Tetragonal Hf2ZrSnO8 from first principles

This crystal was modelled from HfTiO4 (P-4m2; itself made from HfO2 by substitution) by replacing Ti by Zr, then replacing 50% of the Zr by Sn in an ordered pattern.

The geometry is from PBE (VASP, 520 eV cutoff) under symmetry constraints. Single-point runs followed with the hybrid B3LYP (VASP). Values from the machine-learned potential SevenNet-l3i5 follow a separate relaxation.

Computing times, on virtual CPUs of a shared server
Method | k-points | One run
PBE (VASP) | 6×6×6 | not given
r2SCAN (GPAW) | 6×6×6 | 10 min on 6 CPUs
B3LYP (VASP) | 3×3×3 | not given
SevenNet-l3i5 | n/a | under 1 s on 1 CPU
One run is the wall time to compute the 12-atom cell from scratch, at fixed geometry with those k-points, plus any analysis of its bands, orbitals and charges, which differs between methods.

A machine-learned potential finds that this structure, once disturbed, distorts and gains at least 12 meV per atom. A static permittivity above about 25 can be sensitive to the pseudopotential for Hf. Programs then differ by 10 to 40%, and two that agree can share an error.

The crystal is tetragonal (I-42m). Its primitive cell in fractional coordinates:
a, b, c = 5.103, 5.103, 6.415 Å; α, β, γ = 113.44°, 113.44°, 90°
O 0.8916 0.9152 0.3068
O 0.4152 0.3916 0.3068
O 0.3147 0.8147 0.1849
O 0.8703 0.3703 0.1849
O 0.6084 0.1084 0.6932
O 0.0848 0.5848 0.6932
O 0.1853 0.1297 0.8151
O 0.6297 0.6853 0.8151
Sn 0.75 0.25 0.5
Zr 0.25 0.75 0.5
Hf 0 0 0
Hf 0.5 0.5 0

Band gap (eV): PBE gives 3.59, B3LYP gives 5.51
Formation energy (eV/atom): PBE gives −2.992, SevenNet-l3i5 gives −2.956
Volume per atom (Å³): PBE gives 11.51, SevenNet-l3i5 gives 11.63
Mean static permittivity: PBE gives 117.2
Harmonic-mean electron mass (m_e): PBE gives 0.864

In PBE the gap is indirect; the valence edge is mainly O p; the conduction edge is mainly O p and Sn s.

At 0 K, PBE finds it unstable against strain.